Relaxed structures from a DFT study of Si on O's site in HfO2 (P21/c)

They can include metastable forms and reference structures, such as a clean host or a free molecule. Learned potentials proposed many of the starting structures, and made any amorphous part.

A periodic cell (Hf48O95Si, charge +1, atomic moments summing to 0.6 μB), relaxed in r2SCAN:
144
Lattice="-4.249 10.3634 -5.2171 -4.249 -10.3634 -5.2171 -6.8419 0 10.4537" pbc="T T T"
Hf -7.56 0.166 -8.964
O -9.055 1.349 -7.911
O -8.65 -1.375 -7.693
O -6.866 -4.324 -7.023
Hf -10.242 -0.212 -6.706
Hf -8.132 -2.93 -6.304
Hf -8.158 2.455 -6.197
O -6.445 -1.631 -6.078
Si -7.175 -0.055 -6.13
O -6.31 3.336 -6.087
O -4.482 -9.119 -5.332
O -4.508 -3.917 -5.339
O -9.764 1.301 -5.278
O -4.405 1.275 -5.346
O -4.495 6.431 -5.333
O -9.2 -1.356 -5.071
O -7.28 -3.483 -4.444
O -7.311 6.938 -4.396
O -7.427 1.95 -4.229
Hf -5.561 -7.565 -4.122
Hf -10.73 -2.378 -4.095
Hf -5.562 -2.399 -4.114
Hf -5.59 2.801 -4.128
Hf -5.584 7.979 -4.138
Hf -8.469 -4.984 -3.688
Hf -3.354 -4.975 -3.681
Hf -8.472 0.219 -3.728
Hf -3.332 0.226 -3.696
Hf -8.464 5.411 -3.682
Hf -3.353 5.384 -3.707
O -6.702 4.391 -3.467
O -6.753 -6.063 -3.41
O -11.882 -0.866 -3.392
O -6.747 -0.886 -3.435
O -10.036 -3.853 -2.718
O -4.929 -3.835 -2.725
O -10.066 1.336 -2.689
O -4.928 1.321 -2.748
O -4.937 6.496 -2.722
O -4.463 -6.501 -2.468
O -9.562 -1.333 -2.49
O -4.432 -1.343 -2.515
O -9.541 3.847 -2.496
O -4.438 3.829 -2.5
O -7.728 -4.298 -1.818
O -2.631 -4.348 -1.772
O -7.736 0.827 -1.792
O -12.856 0.855 -1.757
O -2.612 0.861 -1.813
O -7.735 6.035 -1.795
Hf -6.041 -5.387 -1.519
Hf -11.115 -0.214 -1.51
Hf -6.007 -0.218 -1.529
Hf -6.028 4.931 -1.536
Hf -8.896 -2.791 -1.087
Hf -3.787 -2.802 -1.081
Hf -8.894 2.354 -1.106
Hf -3.777 2.369 -1.082
Hf -8.903 7.554 -1.076
O -7.202 -6.884 -0.782
O -12.293 -1.737 -0.793
O -7.164 -1.735 -0.812
O -2.059 -1.729 -0.808
O -7.168 3.43 -0.831
O -2.056 3.447 -0.8
O -7.2 8.644 -0.801
O -10.461 -3.918 -0.11
O -5.35 -3.929 -0.113
O -5.336 1.245 -0.119
O -10.454 1.257 -0.101
O -10.479 6.431 -0.101
O -5.387 6.377 -0.106
O -9.973 -6.428 0.128
O -4.893 -6.428 0.113
O -9.968 -1.252 0.101
O -4.854 -1.259 0.113
O -9.971 3.919 0.119
O -4.856 3.902 0.115
O -8.205 -8.62 0.847
O -13.274 -3.458 0.83
O -8.152 -3.456 0.813
O -8.127 1.724 0.793
O -3.02 1.708 0.81
O -8.179 6.892 0.812
O -13.268 1.724 0.892
Hf -6.477 -7.57 1.128
Hf -11.535 -2.395 1.077
Hf -6.422 -2.383 1.083
Hf -11.54 2.818 1.087
Hf -6.417 2.803 1.085
Hf -9.324 -4.964 1.531
Hf -9.256 0.211 1.473
Hf -4.201 0.21 1.535
Hf -9.33 5.385 1.533
O -7.621 -6.041 1.829
O -7.566 -0.855 1.789
O -2.455 -0.85 1.819
O -12.626 -0.821 1.819
O -12.718 4.322 1.814
O -7.604 4.302 1.804
O -10.905 -3.874 2.509
O -5.789 -3.848 2.503
O -10.844 1.333 2.485
O -5.774 1.333 2.498
O -10.905 6.495 2.515
O -10.283 -1.419 2.673
O -5.287 -1.337 2.733
O -10.414 3.836 2.733
O -5.291 3.846 2.729
O -10.424 9.014 2.745
O -10.412 -6.53 2.751
O -8.582 -4.34 3.436
O -8.599 0.842 3.424
O -3.457 0.879 3.422
O -8.583 6.038 3.426
Hf -11.629 -0.172 3.638
Hf -11.983 -5.41 3.709
Hf -6.853 -5.408 3.706
Hf -6.859 -0.225 3.708
Hf -11.992 4.944 3.71
Hf -6.849 4.974 3.694
Hf -9.726 -2.86 4.147
Hf -4.648 2.371 4.145
Hf -9.758 7.536 4.143
Hf -9.764 -7.993 4.158
Hf -9.703 2.413 4.156
O -8.04 -6.92 4.434
O -8.034 -1.738 4.423
O -8.014 3.469 4.43
O -6.225 1.252 5.108
O -10.857 -1.274 5.309
O -10.857 3.931 5.334
O -10.843 -6.439 5.367
O -5.738 -1.26 5.351
O -10.837 9.095 5.355
O -8.988 1.731 6.048
O -9.028 -3.469 6.054
Hf -7.296 -2.388 6.32
Hf -7.275 2.808 6.329
Hf -5.095 0.21 6.764
O -8.477 -0.877 7.03
O -8.476 4.308 7.035
O -6.653 1.328 7.733
Hf -7.734 -0.221 8.922

A periodic cell (Hf48O95Si, charge +3, atomic moments summing to 0.6 μB), relaxed in r2SCAN:
144
Lattice="-4.249 10.3634 -5.2171 -4.249 -10.3634 -5.2171 -6.8419 0 10.4537" pbc="T T T"
Hf -7.567 0.209 -9.059
O -8.975 1.333 -7.898
O -8.423 -1.162 -7.478
O -6.838 -4.336 -7.024
Hf -10.365 -0.155 -6.713
Hf -8.087 -3.025 -6.267
Si -7.534 -0.348 -6.233
Hf -8.116 2.449 -6.189
O -6.295 3.325 -6.092
O -6.416 -1.584 -5.994
O -4.468 -9.108 -5.35
O -4.51 -3.91 -5.324
O -4.491 1.246 -5.342
O -9.725 1.283 -5.268
O -4.501 6.427 -5.338
O -8.974 -1.257 -5.116
O -7.261 -3.503 -4.43
O -7.371 1.874 -4.272
Hf -5.644 7.928 -4.22
Hf -5.554 -7.55 -4.12
Hf -10.705 -2.369 -4.082
Hf -5.55 -2.386 -4.078
Hf -5.569 2.81 -4.117
Hf -8.472 -4.997 -3.654
Hf -3.348 -4.975 -3.677
Hf -3.347 0.23 -3.691
Hf -8.492 5.398 -3.669
Hf -3.341 5.385 -3.713
Hf -8.473 0.277 -3.607
O -6.718 4.377 -3.451
O -6.759 -6.076 -3.392
O -11.861 -0.858 -3.386
O -6.742 -0.843 -3.425
O -10.032 -3.833 -2.706
O -4.934 -3.836 -2.711
O -4.919 1.349 -2.724
O -10.058 1.363 -2.661
O -4.908 6.595 -2.719
O -4.461 -6.506 -2.463
O -9.551 -1.315 -2.494
O -4.441 -1.338 -2.506
O -9.545 3.868 -2.483
O -4.439 3.869 -2.49
O -2.634 -4.354 -1.771
O -7.727 -4.302 -1.801
O -12.855 0.863 -1.757
O -2.615 0.871 -1.811
O -7.72 6.073 -1.799
O -7.729 0.864 -1.749
Hf -6.038 -5.402 -1.507
Hf -11.125 -0.204 -1.491
Hf -5.997 -0.205 -1.511
Hf -6.047 4.933 -1.53
Hf -8.889 -2.788 -1.073
Hf -3.818 -2.822 -1.1
Hf -8.915 2.393 -1.062
Hf -3.769 2.389 -1.072
Hf -8.899 7.568 -1.063
O -7.205 -6.892 -0.771
O -12.314 -1.706 -0.769
O -7.157 -1.724 -0.809
O -2.08 -1.744 -0.839
O -7.178 3.455 -0.808
O -2.047 3.463 -0.785
O -7.133 8.657 -0.76
O -10.468 -3.905 -0.1
O -5.366 -3.94 -0.1
O -10.46 1.266 -0.079
O -5.326 1.253 -0.102
O -10.449 6.449 -0.094
O -5.374 6.398 -0.094
O -9.988 -6.423 0.133
O -4.881 -6.448 0.125
O -4.845 -1.259 0.118
O -9.976 -1.246 0.116
O -9.97 3.938 0.128
O -4.859 3.911 0.127
O -8.196 -8.628 0.841
O -13.275 -3.451 0.832
O -3.08 -3.451 0.795
O -8.154 -3.444 0.819
O -8.142 1.745 0.82
O -2.994 1.691 0.813
O -8.145 6.922 0.836
O -13.253 1.737 0.873
Hf -6.488 -7.554 1.13
Hf -11.541 -2.389 1.082
Hf -6.426 -2.377 1.093
Hf -11.528 2.828 1.096
Hf -6.427 2.816 1.102
Hf -9.327 -4.95 1.535
Hf -9.265 0.223 1.498
Hf -4.22 0.221 1.511
Hf -9.322 5.403 1.543
O -7.619 -6.029 1.83
O -2.383 -0.857 1.841
O -7.568 -0.85 1.8
O -12.718 4.325 1.811
O -7.6 4.326 1.814
O -12.675 -0.822 1.86
O -10.899 -3.848 2.518
O -5.787 -3.831 2.518
O -10.883 1.322 2.513
O -5.771 1.341 2.495
O -10.905 6.502 2.517
O -10.408 -6.52 2.745
O -10.327 -1.369 2.713
O -5.259 -1.321 2.74
O -10.409 3.837 2.732
O -5.302 3.86 2.743
O -10.428 9.023 2.755
O -8.586 -4.329 3.44
O -8.6 0.853 3.431
O -3.488 0.906 3.41
O -8.588 6.056 3.435
Hf -11.7 -0.201 3.646
Hf -11.95 -5.41 3.717
Hf -6.861 -5.386 3.714
Hf -6.861 -0.217 3.712
Hf -11.99 4.944 3.697
Hf -6.87 4.984 3.711
Hf -9.75 -7.969 4.138
Hf -9.764 7.543 4.145
Hf -9.725 -2.846 4.166
Hf -9.728 2.401 4.156
Hf -4.685 2.405 4.163
O -8.028 -6.909 4.433
O -8.029 -1.732 4.429
O -8.034 3.467 4.426
O -6.234 1.261 5.111
O -10.867 -1.276 5.319
O -10.86 3.929 5.34
O -10.832 -6.437 5.365
O -5.723 -1.251 5.354
O -10.873 9.089 5.383
O -9.031 1.739 6.044
O -9.025 -3.462 6.06
Hf -7.296 -2.377 6.326
Hf -7.298 2.808 6.324
Hf -5.095 0.215 6.767
O -8.481 -0.861 7.025
O -8.474 4.313 7.038
O -6.657 1.335 7.726
Hf -7.75 -0.21 8.906

A periodic cell (Hf48O95Si, charge +6), relaxed in r2SCAN:
144
Lattice="-4.249 10.3634 -5.2171 -4.249 -10.3634 -5.2171 -6.8419 0 10.4537" pbc="T T T"
Hf -7.738 0.026 -8.837
O -9.182 1.309 -7.88
O -8.694 -1.327 -7.698
O -6.77 1.048 -7.159
O -6.861 -4.311 -6.998
Hf -10.339 -0.22 -6.716
Hf -8.07 -2.832 -6.268
Hf -8.291 2.414 -6.233
O -6.26 3.405 -6.159
O -6.257 -6.933 -6.015
O -6.344 -1.709 -6.036
O -4.734 1.528 -5.763
O -4.483 -3.889 -5.321
O -9.685 1.248 -5.305
O -4.448 6.485 -5.3
O -9.117 -1.252 -5.111
O -7.296 1.721 -4.507
O -7.258 6.832 -4.476
O -7.286 -3.454 -4.412
Hf -5.58 -7.544 -4.118
Hf -10.667 -2.351 -4.111
Hf -5.596 -2.359 -4.127
Hf -5.56 2.808 -4.083
Hf -5.634 7.961 -4.123
Hf -8.472 -4.968 -3.699
Hf -3.473 -4.951 -3.715
Hf -8.45 0.205 -3.704
Hf -8.465 5.384 -3.694
Hf -3.33 5.412 -3.661
Hf -3.242 0.137 -3.582
O -6.743 4.291 -3.46
O -6.742 -6.042 -3.423
O -6.729 -0.867 -3.42
O -11.868 -0.84 -3.39
O -4.847 1.311 -2.82
O -10.036 -3.834 -2.715
O -4.899 -3.848 -2.74
O -9.999 1.337 -2.726
O -4.917 6.526 -2.712
O -4.476 -6.506 -2.489
O -4.406 -1.358 -2.495
O -9.536 -1.315 -2.504
O -4.435 3.843 -2.484
O -9.55 3.855 -2.52
O -2.544 -4.425 -1.901
O -7.646 0.898 -1.861
O -7.731 -4.295 -1.814
O -2.534 0.857 -1.762
O -7.713 6.064 -1.832
O -12.823 0.945 -1.7
Hf -6.069 -5.387 -1.515
Hf -11.104 -0.194 -1.548
Hf -5.967 -0.23 -1.533
Hf -5.989 4.984 -1.528
Hf -8.782 2.383 -1.176
Hf -8.878 -2.775 -1.096
Hf -3.766 -2.834 -1.095
Hf -3.751 2.385 -1.078
Hf -8.885 7.574 -1.095
O -7.19 -6.911 -0.787
O -2.048 -1.759 -0.818
O -12.272 -1.691 -0.784
O -7.163 -1.691 -0.806
O -7.125 3.465 -0.828
O -7.19 8.641 -0.779
O -10.422 1.294 -0.153
O -10.457 -3.885 -0.106
O -5.337 -3.936 -0.127
O -5.315 1.253 -0.141
O -5.362 6.434 -0.1
O -10.454 6.482 -0.112
O -9.835 4.044 0.043
O -4.892 -6.457 0.116
O -9.994 -6.418 0.123
O -4.828 -1.284 0.101
O -9.969 -1.226 0.105
O -4.837 3.918 0.116
O -8.211 -8.627 0.84
O -8.131 -3.452 0.785
O -13.243 -3.444 0.835
O -8.167 1.747 0.776
O -2.991 1.694 0.805
Hf -11.208 2.861 0.847
O -8.14 6.94 0.812
Hf -6.5 -7.565 1.129
Hf -11.519 -2.386 1.071
Hf -6.41 -2.381 1.061
Hf -6.414 2.816 1.083
Hf -9.318 -4.929 1.5
Hf -9.239 0.177 1.483
Hf -4.228 0.219 1.512
Hf -9.236 5.471 1.533
O -7.64 -6.058 1.844
O -7.601 -0.867 1.798
O -2.512 -0.888 1.818
O -12.755 -0.828 1.803
O -7.608 4.303 1.826
O -12.927 3.141 1.886
O -11.157 1.4 2.399
O -5.779 -3.852 2.484
O -10.884 -3.845 2.512
O -5.811 1.336 2.485
O -10.899 6.498 2.523
O -10.42 -6.496 2.695
O -10.407 -1.341 2.718
O -5.321 -1.329 2.728
O -10.515 3.869 2.706
O -5.291 3.856 2.726
O -10.373 9.03 2.76
Si -12.465 2.244 3.244
O -8.554 -4.283 3.386
O -8.672 0.884 3.367
O -3.514 0.87 3.42
O -8.572 6.064 3.43
Hf -6.823 -5.322 3.642
Hf -11.998 -5.37 3.702
Hf -11.921 -0.398 3.701
Hf -6.864 -0.207 3.707
Hf -6.811 5.009 3.694
Hf -11.858 5.153 3.803
Hf -9.795 -7.88 4.027
Hf -4.673 2.384 4.137
Hf -9.708 -2.853 4.152
Hf -9.631 2.447 4.159
Hf -9.686 7.589 4.163
O -8.048 -6.856 4.508
O -8.075 -1.681 4.467
O -8.029 3.519 4.451
O -6.27 1.274 5.109
O -10.996 -9.079 5.248
O -10.806 -6.413 5.331
O -5.738 -1.231 5.344
O -10.853 -1.157 5.352
O -10.877 3.973 5.363
O -10.88 9.083 5.367
O -8.953 -3.61 6.014
O -9.117 1.711 5.99
Hf -7.264 -2.4 6.294
Hf -7.295 2.824 6.317
Hf -5.093 0.214 6.761
O -8.428 -0.931 7.112
O -8.491 4.295 7.057
O -6.667 1.353 7.748
Hf -7.672 -0.25 8.964

A periodic cell (Hf48O95Si, charge +5, atomic moments summing to 0.5 μB), relaxed in r2SCAN:
144
Lattice="-4.249 10.3634 -5.2171 -4.249 -10.3634 -5.2171 -6.8419 0 10.4537" pbc="T T T"
Hf -7.718 0.113 -8.921
O -8.681 -1.303 -7.716
O -6.796 1.14 -7.198
O -6.861 -4.297 -7.007
Hf -10.328 -0.224 -6.74
Hf -8.073 -2.813 -6.288
Hf -8.317 2.415 -6.218
O -6.308 3.416 -6.052
O -6.359 -1.683 -6.021
O -4.751 1.55 -5.754
O -4.34 -9.106 -5.274
O -4.486 -3.898 -5.317
O -9.706 1.244 -5.308
O -4.465 6.481 -5.317
O -9.124 -1.246 -5.118
O -7.321 1.704 -4.492
O -7.274 6.859 -4.451
O -7.294 -3.447 -4.419
Hf -5.608 -7.541 -4.117
Hf -10.686 -2.353 -4.124
Hf -5.6 -2.362 -4.126
Hf -5.587 2.818 -4.063
Hf -5.617 7.977 -4.127
Hf -8.48 -4.956 -3.704
Hf -3.447 -4.971 -3.69
Hf -8.469 0.203 -3.693
Hf -8.478 5.4 -3.685
Hf -3.341 5.418 -3.663
Hf -3.261 0.145 -3.593
O -6.755 -6.03 -3.422
O -6.75 -0.875 -3.411
O -11.878 -0.847 -3.403
O -6.767 4.299 -3.436
O -4.873 1.308 -2.816
O -4.945 -9.044 -2.683
O -4.9 -3.858 -2.739
O -10.044 -3.83 -2.72
O -10.022 1.343 -2.725
O -4.927 6.534 -2.716
O -4.493 -6.509 -2.471
O -4.421 -1.362 -2.496
O -9.555 -1.315 -2.5
O -4.448 3.847 -2.482
O -9.564 3.858 -2.516
O -2.558 -4.399 -1.873
O -7.669 0.893 -1.851
O -7.742 -4.286 -1.814
O -12.834 0.931 -1.769
O -2.571 0.851 -1.764
O -7.73 6.062 -1.819
Hf -6.078 -5.377 -1.515
Hf -11.126 -0.202 -1.546
Hf -5.984 -0.232 -1.533
Hf -6.003 4.989 -1.52
Hf -8.812 2.384 -1.161
Hf -8.896 -2.777 -1.09
Hf -3.769 -2.831 -1.09
Hf -3.769 2.386 -1.079
Hf -8.9 7.576 -1.092
O -7.197 -6.912 -0.798
O -2.057 -1.754 -0.816
O -12.296 -1.686 -0.781
O -7.183 -1.69 -0.804
O -2.035 3.446 -0.798
O -7.146 3.469 -0.824
O -7.196 8.641 -0.798
O -10.43 1.283 -0.151
O -10.472 -3.888 -0.107
O -5.35 -3.93 -0.124
O -5.336 1.256 -0.144
O -5.366 6.446 -0.109
O -9.898 4.004 0.043
O -9.993 -6.42 0.132
O -4.911 -6.446 0.129
O -4.848 -1.276 0.102
O -9.991 -1.232 0.112
O -4.852 3.929 0.114
O -8.218 -8.626 0.823
O -13.256 -3.454 0.82
O -8.148 -3.449 0.787
O -8.158 1.737 0.772
O -3.034 1.716 0.811
Hf -11.344 2.847 0.809
O -8.153 6.934 0.809
Hf -6.516 -7.557 1.128
Hf -11.549 -2.376 1.079
Hf -6.429 -2.376 1.061
Hf -6.419 2.818 1.078
Hf -9.342 -4.928 1.511
Hf -9.259 0.191 1.474
Hf -4.241 0.219 1.514
Hf -9.256 5.435 1.528
O -7.648 -6.04 1.824
O -12.778 -0.856 1.834
O -7.622 -0.859 1.794
O -2.52 -0.879 1.804
O -7.603 4.307 1.817
O -12.82 3.508 2.083
O -11.236 1.458 2.401
O -10.903 -3.827 2.516
O -5.791 -3.837 2.484
O -5.823 1.339 2.485
O -10.908 6.489 2.508
O -10.432 -6.496 2.726
O -10.427 -1.314 2.723
O -5.34 -1.321 2.724
O -10.413 3.883 2.73
O -5.295 3.86 2.728
O -10.393 9.018 2.739
Si -12.484 2.32 3.291
O -8.566 -4.258 3.379
O -8.704 0.892 3.359
O -3.519 0.868 3.415
O -8.571 6.072 3.416
Hf -6.842 -5.32 3.641
Hf -12 -5.376 3.711
Hf -11.954 -0.368 3.687
Hf -6.884 -0.203 3.701
Hf -6.82 5.011 3.693
Hf -11.869 5.124 3.768
Hf -9.8 -7.943 4.078
Hf -4.681 2.382 4.132
Hf -9.709 7.581 4.149
Hf -9.733 -2.842 4.152
Hf -9.633 2.476 4.157
O -8.101 -6.798 4.464
O -8.089 -1.678 4.46
O -8.016 3.52 4.459
O -6.219 -3.891 5.105
O -6.281 1.271 5.104
O -5.752 -1.236 5.33
O -10.873 -1.146 5.344
O -10.868 9.091 5.346
O -10.826 -6.437 5.37
O -10.891 3.975 5.364
O -8.962 -3.604 6.014
O -9.125 1.722 6.002
Hf -7.277 -2.398 6.293
Hf -7.295 2.827 6.334
Hf -5.103 0.216 6.747
O -8.452 -0.927 7.088
O -8.499 4.3 7.057
O -6.683 1.337 7.734
Hf -7.697 -0.246 8.951

A periodic cell (Hf48O95Si, charge -4), relaxed in r2SCAN:
144
Lattice="-4.249 10.3634 -5.2171 -4.249 -10.3634 -5.2171 -6.8419 0 10.4537" pbc="T T T"
Hf -7.493 0.361 -8.661
O -8.661 -1.367 -7.716
Si -6.118 1.896 -7.059
O -6.811 -4.285 -7.044
Hf -10.183 -0.217 -6.727
Hf -8.028 -2.837 -6.31
Hf -8.327 2.435 -6.221
O -6.309 -1.753 -5.991
O -6.788 4.115 -5.665
O -4.489 -9.076 -5.308
O -4.48 -3.96 -5.348
O -4.327 1.09 -5.274
O -4.487 6.392 -5.349
O -9.862 1.215 -5.234
O -9.116 -1.324 -5.096
Hf -5.748 2.671 -4.49
O -7.289 -3.483 -4.406
O -7.248 6.886 -4.444
O -7.57 1.841 -4.281
Hf -5.572 -7.547 -4.132
Hf -10.703 -2.397 -4.144
Hf -5.583 -2.37 -4.12
Hf -5.52 8.009 -4.136
Hf -8.486 -4.972 -3.694
Hf -3.365 -4.947 -3.713
Hf -8.525 0.195 -3.719
Hf -3.316 0.207 -3.656
Hf -8.293 5.305 -3.749
Hf -3.398 5.339 -3.7
O -6.802 -6.06 -3.414
O -11.873 -0.904 -3.414
O -6.747 -0.837 -3.447
O -6.687 4.177 -3.262
O -5.07 -8.992 -2.711
O -10.048 -3.86 -2.721
O -4.949 -3.827 -2.745
O -10.076 1.305 -2.682
O -4.922 1.356 -2.747
O -4.908 6.511 -2.727
O -4.527 -6.438 -2.497
O -9.569 -1.356 -2.486
O -4.446 -1.319 -2.484
O -9.556 3.805 -2.454
O -4.296 3.941 -2.361
O -2.56 -4.159 -1.941
O -12.809 0.869 -1.871
O -7.753 -4.303 -1.812
O -7.751 0.828 -1.785
O -2.577 0.885 -1.796
O -7.667 6.026 -1.842
Hf -6.057 -5.379 -1.513
Hf -11.125 -0.224 -1.51
Hf -6.013 -0.188 -1.536
Hf -5.962 4.891 -1.502
Hf -8.901 -2.801 -1.075
Hf -3.761 -2.798 -1.107
Hf -8.9 2.348 -1.071
Hf -3.787 2.375 -1.113
Hf -8.854 7.494 -1.115
O -7.233 -6.907 -0.813
O -12.313 -1.714 -0.763
O -7.172 -1.733 -0.818
O -2.086 -1.663 -0.773
O -2.054 3.464 -0.8
O -7.162 8.611 -0.81
O -7.191 3.456 -0.738
O -5.317 -3.901 -0.173
O -10.457 -3.935 -0.11
O -10.424 1.217 -0.118
O -5.35 1.252 -0.13
O -10.45 6.41 -0.131
O -5.334 6.407 -0.107
O -9.992 -6.442 0.123
O -9.975 -1.295 0.112
O -4.864 -1.25 0.12
O -9.978 3.887 0.146
O -5.076 -6.384 0.191
O -4.874 3.891 0.159
O -13.143 1.546 0.6
O -8.228 -8.628 0.82
O -8.121 -3.501 0.789
O -8.094 1.669 0.797
O -3.052 1.719 0.798
O -8.134 6.848 0.777
Hf -6.492 -7.584 1.145
Hf -11.567 -2.402 1.084
Hf -6.369 -2.433 1.075
Hf -6.429 2.791 1.107
Hf -11.595 2.743 1.174
Hf -9.33 -4.977 1.53
Hf -9.233 0.169 1.501
Hf -4.179 0.202 1.528
Hf -9.358 5.362 1.546
O -12.712 4.392 1.748
O -7.658 -6.087 1.849
O -7.541 -0.938 1.813
O -2.487 -0.895 1.816
O -7.611 4.288 1.829
O -12.737 -0.961 1.929
O -10.627 1.278 2.443
O -10.891 -3.875 2.494
O -5.726 -3.911 2.453
O -5.765 1.302 2.488
O -10.877 6.53 2.492
O -10.414 -6.523 2.727
O -10.308 -1.4 2.698
O -5.253 -1.391 2.725
O -5.315 3.829 2.744
O -10.326 3.892 2.742
O -10.393 9.03 2.743
O -8.555 -4.316 3.398
O -8.494 0.843 3.439
O -3.485 0.833 3.425
O -8.555 6.075 3.409
Hf -11.983 -5.418 3.694
Hf -6.847 -5.442 3.715
Hf -11.85 -0.387 3.719
Hf -6.835 -0.261 3.699
Hf -12.084 4.853 3.704
Hf -6.882 4.948 3.703
Hf -9.75 -8.025 4.135
Hf -9.727 -2.854 4.142
Hf -4.647 2.339 4.13
Hf -9.783 2.355 4.124
Hf -9.791 7.53 4.157
O -8.049 -6.901 4.437
O -8.026 -1.74 4.427
O -8.052 3.456 4.428
O -6.223 1.221 5.104
O -10.817 -6.459 5.35
O -5.716 -1.295 5.34
O -10.842 9.078 5.331
O -10.786 -1.36 5.398
O -10.879 3.866 5.366
O -8.986 -3.485 5.981
O -8.965 1.694 6.044
O -9.007 6.85 6.02
Hf -7.287 -2.392 6.319
Hf -7.301 2.793 6.308
Hf -5.091 0.193 6.738
O -8.476 4.291 7.029
O -8.45 -0.908 7.073
O -6.643 1.318 7.73
Hf -7.687 -0.219 8.98

A periodic cell (Hf48O95Si, charge -3, atomic moments summing to 0.7 μB), relaxed in r2SCAN:
144
Lattice="-4.249 10.3634 -5.2171 -4.249 -10.3634 -5.2171 -6.8419 0 10.4537" pbc="T T T"
Hf -7.524 0.334 -8.758
O -8.683 -1.334 -7.697
Si -6.156 1.91 -7.077
O -6.83 -4.271 -7.046
Hf -10.251 -0.229 -6.728
Hf -8.041 -2.819 -6.311
Hf -8.347 2.48 -6.238
O -6.338 -1.701 -5.988
O -6.798 4.116 -5.663
O -4.499 -3.948 -5.351
O -4.494 -9.076 -5.297
O -4.335 1.094 -5.272
O -9.819 1.215 -5.264
O -4.505 6.403 -5.349
O -9.138 -1.29 -5.093
Hf -5.755 2.679 -4.456
O -7.301 -3.466 -4.414
O -7.263 6.894 -4.441
O -7.564 1.81 -4.314
Hf -5.593 -7.539 -4.132
Hf -10.723 -2.396 -4.139
Hf -5.595 -2.356 -4.12
Hf -5.543 8.012 -4.135
Hf -8.501 -4.958 -3.7
Hf -3.379 -4.934 -3.72
Hf -8.545 0.194 -3.685
Hf -3.332 0.212 -3.658
Hf -8.32 5.322 -3.74
Hf -3.411 5.348 -3.702
O -6.814 -6.047 -3.42
O -11.887 -0.899 -3.415
O -6.771 -0.84 -3.427
O -6.718 4.171 -3.257
O -5.036 -9.004 -2.687
O -10.065 -3.849 -2.721
O -4.966 -3.815 -2.744
O -10.089 1.314 -2.69
O -4.94 1.365 -2.747
O -4.921 6.525 -2.73
O -4.549 -6.43 -2.499
O -9.588 -1.344 -2.478
O -4.459 -1.31 -2.484
O -9.569 3.811 -2.458
O -4.323 3.941 -2.379
O -2.579 -4.155 -1.941
O -12.824 0.885 -1.883
O -7.77 -4.292 -1.815
O -7.766 0.84 -1.781
O -2.593 0.892 -1.795
O -7.682 6.037 -1.84
Hf -6.081 -5.358 -1.516
Hf -11.15 -0.216 -1.508
Hf -6.025 -0.185 -1.531
Hf -5.98 4.903 -1.503
Hf -8.919 -2.793 -1.07
Hf -3.777 -2.793 -1.105
Hf -8.916 2.363 -1.064
Hf -3.802 2.384 -1.113
Hf -8.885 7.494 -1.112
O -7.236 -6.908 -0.819
O -12.332 -1.705 -0.764
O -7.189 -1.723 -0.81
O -2.089 -1.665 -0.775
O -2.07 3.471 -0.796
O -7.19 8.614 -0.809
O -7.207 3.469 -0.735
O -5.331 -3.898 -0.165
O -10.475 -3.929 -0.11
O -10.437 1.224 -0.122
O -5.36 1.261 -0.127
O -10.47 6.412 -0.129
O -5.348 6.426 -0.11
O -10.002 -6.438 0.12
O -9.996 -1.288 0.113
O -4.878 -1.243 0.118
O -9.995 3.892 0.146
O -5.079 -6.382 0.189
O -4.886 3.905 0.153
O -13.146 1.526 0.584
O -8.224 -8.637 0.805
O -8.133 -3.494 0.79
O -8.111 1.681 0.8
O -3.058 1.722 0.804
O -8.154 6.854 0.781
Hf -6.512 -7.578 1.142
Hf -11.582 -2.398 1.086
Hf -6.388 -2.423 1.078
Hf -6.446 2.804 1.108
Hf -11.61 2.749 1.17
Hf -9.344 -4.971 1.528
Hf -9.251 0.176 1.495
Hf -4.208 0.21 1.521
Hf -9.375 5.364 1.546
O -12.727 4.405 1.74
O -7.669 -6.086 1.842
O -7.554 -0.924 1.813
O -2.507 -0.886 1.813
O -7.63 4.294 1.833
O -12.754 -0.949 1.918
O -10.656 1.268 2.445
O -10.907 -3.87 2.493
O -5.742 -3.906 2.455
O -5.779 1.314 2.489
O -10.894 6.532 2.493
O -10.43 -6.513 2.725
O -10.325 -1.397 2.695
O -5.269 -1.381 2.726
O -5.326 3.842 2.741
O -10.358 3.882 2.742
O -10.411 9.035 2.749
O -8.57 -4.316 3.397
O -3.506 0.839 3.423
O -8.509 0.852 3.436
O -8.576 6.078 3.411
Hf -11.999 -5.407 3.694
Hf -6.863 -5.44 3.715
Hf -11.85 -0.374 3.715
Hf -6.851 -0.253 3.703
Hf -12.107 4.868 3.7
Hf -6.897 4.955 3.703
Hf -9.764 -8.01 4.126
Hf -9.738 -2.848 4.139
Hf -9.788 2.35 4.124
Hf -4.668 2.353 4.128
Hf -9.802 7.53 4.154
O -8.068 -6.897 4.438
O -8.037 -1.736 4.422
O -8.068 3.462 4.429
O -6.234 1.23 5.107
O -5.731 -1.293 5.341
O -10.916 3.865 5.349
O -10.838 -6.455 5.353
O -10.803 -1.354 5.392
O -10.85 9.103 5.353
O -9.005 -3.474 5.981
O -8.98 1.704 6.045
O -9.025 6.858 6.019
Hf -7.304 -2.387 6.32
Hf -7.317 2.801 6.31
Hf -5.106 0.198 6.736
O -8.495 4.299 7.03
O -8.465 -0.898 7.07
O -6.66 1.327 7.733
Hf -7.708 -0.213 8.971
